Relaxed structures: MoO2

Films of MoO2 with (001) faces were cut to different thicknesses. Each has the bulk's composition, and bare surfaces. The in-plane lattice was held at the bulk's, and all atoms relaxed.

MoO2 (P42/mnm), relaxed in WC (SIESTA):
{"group": "P4_2/mnm", "cell": {"a": 4.913, "c": 2.704}, "sites": [["Mo", "2b", 0, 0, 0.5], ["O", "4g", 0.2178, 0.7822, 0]]}

The (001) surface of MoO2 (P42/mnm), 4.0 Å film, relaxed in r2SCAN (VASP):
9
Lattice="4.9226 0 0 0 4.9226 0 0 0 15.6897" pbc="T T F"
Mo 0 0 6.65
O 1.357 1.357 6.564
O 3.565 3.565 6.564
O 3.846 1.077 7.845
Mo 2.461 2.461 7.845
O 1.077 3.846 7.845
Mo 0 0 9.04
O 1.357 1.357 9.125
O 3.565 3.565 9.125

The (001) surface of MoO2 (P42/mnm), 4.0 Å film, relaxed in PBEsol (Quantum ESPRESSO):
9
Lattice="4.901 0 0 0 4.901 0 0 0 15.6897" pbc="T T F"
Mo 0 0 6.648
O 1.349 1.349 6.577
O 3.552 3.552 6.577
O 3.831 1.07 7.845
Mo 2.45 2.45 7.845
O 1.07 3.831 7.845
Mo 0 0 9.041
O 1.349 1.349 9.113
O 3.552 3.552 9.113

The (001) surface of MoO2 (P42/mnm), 4.0 Å film, relaxed in WC (SIESTA):
9
Lattice="4.9128 0 0 0 4.9128 0 0 0 15.6897" pbc="T T F"
Mo 0 0 6.639
O 1.353 1.353 6.567
O 3.56 3.56 6.567
O 3.838 1.074 7.845
Mo 2.456 2.456 7.845
O 1.074 3.838 7.845
Mo 0 0 9.051
O 1.353 1.353 9.123
O 3.56 3.56 9.123

The (001) surface of MoO2 (P42/mnm), 5.4 Å film, relaxed in r2SCAN (VASP):
12
Lattice="4.9226 0 0 0 4.9226 0 0 0 17.0345" pbc="T T F"
O 1.308 1.308 6.479
O 3.615 3.615 6.479
Mo 0 0 6.799
Mo 2.461 2.461 7.762
O 3.837 1.085 7.912
O 1.085 3.837 7.912
O 1.376 1.376 9.122
O 3.547 3.547 9.122
Mo 0 0 9.273
Mo 2.461 2.461 10.236
O 3.769 1.153 10.556
O 1.153 3.769 10.556

The (001) surface of MoO2 (P42/mnm), 5.4 Å film, relaxed in PBEsol (Quantum ESPRESSO):
12
Lattice="4.901 0 0 0 4.901 0 0 0 17.0345" pbc="T T F"
O 1.314 1.314 6.516
O 3.587 3.587 6.516
Mo 0 0 6.795
Mo 2.45 2.45 7.766
O 3.821 1.08 7.903
O 1.08 3.821 7.903
O 1.371 1.371 9.132
O 3.53 3.53 9.132
Mo 0 0 9.268
Mo 2.45 2.45 10.24
O 3.765 1.136 10.519
O 1.136 3.765 10.519

The (001) surface of MoO2 (P42/mnm), 5.4 Å film, relaxed in WC (SIESTA):
12
Lattice="4.9128 0 0 0 4.9128 0 0 0 17.0345" pbc="T T F"
O 1.318 1.318 6.495
O 3.595 3.595 6.495
Mo 0 0 6.782
Mo 2.456 2.456 7.757
O 3.831 1.081 7.909
O 1.081 3.831 7.909
O 1.375 1.375 9.125
O 3.538 3.538 9.125
Mo 0 0 9.277
Mo 2.456 2.456 10.253
O 3.775 1.138 10.539
O 1.138 3.775 10.539

The (001) surface of MoO2 (P42/mnm), 6.7 Å film, relaxed in r2SCAN (VASP):
15
Lattice="4.9226 0 0 0 4.9226 0 0 0 18.3794" pbc="T T F"
O 1.321 1.321 6.543
O 3.601 3.601 6.543
Mo 0 0 6.654
O 3.837 1.086 7.834
O 1.086 3.837 7.834
Mo 2.461 2.461 7.872
Mo 0 0 9.19
O 1.385 1.385 9.19
O 3.537 3.537 9.19
O 3.837 1.086 10.546
Mo 2.461 2.461 10.507
O 1.086 3.837 10.546
Mo 0 0 11.726
O 1.321 1.321 11.836
O 3.601 3.601 11.836

The (001) surface of MoO2 (P42/mnm), 6.7 Å film, relaxed in PBEsol (Quantum ESPRESSO):
15
Lattice="4.901 0 0 0 4.901 0 0 0 18.3794" pbc="T T F"
O 1.326 1.326 6.578
O 3.575 3.575 6.578
Mo 0 0 6.665
O 3.824 1.077 7.831
Mo 2.45 2.45 7.848
O 1.077 3.824 7.831
Mo 0 0 9.19
O 1.385 1.385 9.19
O 3.516 3.516 9.19
O 3.824 1.077 10.549
Mo 2.45 2.45 10.532
O 1.077 3.824 10.549
Mo 0 0 11.714
O 1.326 1.326 11.801
O 3.575 3.575 11.801

The (001) surface of MoO2 (P42/mnm), 6.7 Å film, relaxed in WC (SIESTA):
15
Lattice="4.9128 0 0 0 4.9128 0 0 0 18.3794" pbc="T T F"
Mo 0 0 6.648
O 1.332 1.332 6.56
O 3.581 3.581 6.56
O 3.834 1.079 7.831
Mo 2.456 2.456 7.835
O 1.079 3.834 7.831
Mo 0 0 9.19
O 1.389 1.389 9.19
O 3.524 3.524 9.19
O 3.834 1.079 10.549
Mo 2.456 2.456 10.544
O 1.079 3.834 10.549
Mo 0 0 11.731
O 1.332 1.332 11.819
O 3.581 3.581 11.819
